Computed properties of OsS2Br12 (C2/m)

This crystal was built from OsSe2Br12 (C2/m) by replacing Se by S.

Method
The geometry is from r2SCAN+rVV10 (our DFT code, 500 eV cutoff) under symmetry constraints. Single-point runs followed with the hybrid HSE06 (our DFT code). Values from rVV10 (our DFT code) follow a separate relaxation.

Computing times, on virtual CPUs of a shared AMD EPYC server
Method | k-points | One run
r2SCAN+rVV10 (our DFT code) | 4×4×6 | 1.8 min on 4 CPUs
r2SCAN+rVV10 (VASP) | 4×4×6 | not given
rVV10 (our DFT code) | 4×4×6 | 88 s on 2 CPUs
r2SCAN (our DFT code) | 4×4×6 | 72 s on 2 CPUs
HSE06 (our DFT code) | 2×2×3 | 97 s on 2 CPUs
HSE12s (our DFT code) | 2×2×3 | 1.7 min on 2 CPUs
One run is the wall time to compute the 15-atom cell from scratch, at fixed geometry with those k-points, plus any analysis of its bands, orbitals and charges, which differs between methods.

An atom moved by 0.9 Å as the cell relaxed, so its bonds may not be those that it was built with. Spin-orbit coupling is left out of the properties listed below, though the crystal holds Os. The formation energy's elemental references include the Br2 molecule and the S8 molecule. The spins were started parallel, and another order may lie lower.

Structure
The crystal is monoclinic (C2/m). Its primitive cell in fractional coordinates:
a, b, c = 8.929, 8.929, 6.263 Å; α, β, γ = 103.4°, 103.4°, 77.62°
S 0.3021 0.3021 0.2004
S 0.6979 0.6979 0.7996
Br 0.1135 0.1135 0.7672
Br 0.8865 0.8865 0.2328
Br 0.3762 0.3762 0.5635
Br 0.6238 0.6238 0.4365
Br 0.9459 0.2624 0.241
Br 0.0541 0.7376 0.759
Br 0.7376 0.0541 0.759
Br 0.2624 0.9459 0.241
Br 0.7915 0.4776 0.9468
Br 0.2085 0.5224 0.0532
Br 0.5224 0.2085 0.0532
Br 0.4776 0.7915 0.9468
Os 0 0 0

Properties
Property | Method and value
Band gap (eV) | r2SCAN+rVV10 gives 0.51, HSE06 gives 1.26, rVV10 gives 0.17
Formation energy (eV/atom) | r2SCAN+rVV10 gives −0.355, rVV10 gives −0.384
Spin moment per atom (μB) | r2SCAN+rVV10 gives 0.13, HSE06 gives 0.13, rVV10 gives 0.13
Volume per atom (Å³) | r2SCAN+rVV10 gives 31.04, rVV10 gives 31.43

In r2SCAN+rVV10 the valence edge is mainly Os d and Br p; the conduction edge is mainly Os d and Br p.